Relaxed structures: Ta4Co2N

One point defect at a time was put into Ta4Co2N: Co vacancy; Ta-on-Co antisite; C interstitial. The perfect cell has 28 atoms. Its lattice was held, and the atoms relaxed.

A neutral Co vacancy in Ta4Co2N (Fd-3m), 28-atom cell, spin-polarized, relaxed in PBE:
{"group": "R3m", "cell": {"a": 8.201, "c": 20.087}, "sites": [["Co", "3a", 0, 0, 0.8301], ["Co", "9b", 0.1057, 0.2114, 0.7274], ["Co", "9b", 0.2104, 0.4209, 0.1989], ["N", "3a", 0, 0, 0.1263], ["N", "9b", 0.1672, 0.3343, 0.9572], ["Ta", "3a", 0, 0, 0.6246], ["Ta", "9b", 0.027, 0.5135, 0.1228], ["Ta", "9b", 0.0892, 0.5446, 0.9806], ["Ta", "9b", 0.0921, 0.546, 0.726], ["Ta", "9b", 0.2052, 0.4104, 0.852], ["Ta", "9b", 0.2073, 0.4145, 0.6026]]}

A neutral Ta-on-Co antisite in Ta4Co2N (Fd-3m), 28-atom cell, relaxed in PBE:
{"group": "R3m", "cell": {"a": 8.201, "c": 20.087}, "sites": [["Co", "3a", 0, 0, 0.849], ["Co", "9b", 0.0952, 0.5476, 0.3833], ["Co", "9b", 0.2159, 0.1079, 0.5244], ["N", "3a", 0, 0, 0.1253], ["N", "9b", 0.0007, 0.5003, 0.6247], ["Ta", "3a", 0, 0, 0.4193], ["Ta", "3a", 0, 0, 0.6238], ["Ta", "9b", 0.0779, 0.539, 0.7299], ["Ta", "9b", 0.0808, 0.5404, 0.9781], ["Ta", "9b", 0.1812, 0.3624, 0.4593], ["Ta", "9b", 0.2075, 0.415, 0.6054], ["Ta", "9b", 0.2109, 0.4219, 0.8559]]}

A neutral C interstitial in Ta4Co2N (Fd-3m), 28-atom cell, spin-polarized, relaxed in PBE:
{"group": "F-43m", "cell": {"a": 11.597}, "sites": [["C", "4d", 0.25, 0.25, 0.75], ["Co", "16e", 0.0794, 0.0794, 0.5794], ["Co", "16e", 0.1646, 0.1646, 0.1646], ["N", "16e", 0.1207, 0.1207, 0.8793], ["Ta", "16e", 0.1263, 0.1263, 0.3737], ["Ta", "24f", 0, 0, 0.1884], ["Ta", "24g", 0.0642, 0.25, 0.75]]}
